Relaxed structures: Pt2Si

In Pt2Si at 16 GPa, every Pt atom was replaced by Co, Ru or Pd. Each began in the structure of Pt2Si, and the atoms and the lattice relaxed at 16 GPa within its symmetry.

Pt2Si (P63/mmc), at 16 GPa, relaxed in PBEsol (Quantum ESPRESSO):
{"group": "P6_3/mmc", "cell": {"a": 4.078, "c": 5.638}, "sites": [["Pt", "2a", 0, 0, 0], ["Pt", "2c", "1/3", "2/3", 0.25], ["Si", "2d", "1/3", "2/3", 0.75]]}

Co2Si (P63/mmc), at 16 GPa, relaxed in PBEsol (Quantum ESPRESSO):
{"group": "P6_3/mmc", "cell": {"a": 3.779, "c": 4.721}, "sites": [["Co", "2a", 0, 0, 0], ["Co", "2c", "1/3", "2/3", 0.25], ["Si", "2d", "1/3", "2/3", 0.75]]}

Ru2Si (P63/mmc), at 16 GPa, relaxed in PBEsol (Quantum ESPRESSO):
{"group": "P6_3/mmc", "cell": {"a": 4.075, "c": 5.151}, "sites": [["Ru", "2a", 0, 0, 0], ["Ru", "2c", "1/3", "2/3", 0.25], ["Si", "2d", "1/3", "2/3", 0.75]]}

Pd2Si (P63/mmc), at 16 GPa, relaxed in PBEsol (Quantum ESPRESSO) (doubtful):
{"group": "P6_3/mmc", "cell": {"a": 4.094, "c": 5.352}, "sites": [["Pd", "2a", 0, 0, 0], ["Pd", "2c", "1/3", "2/3", 0.25], ["Si", "2d", "1/3", "2/3", 0.75]]}
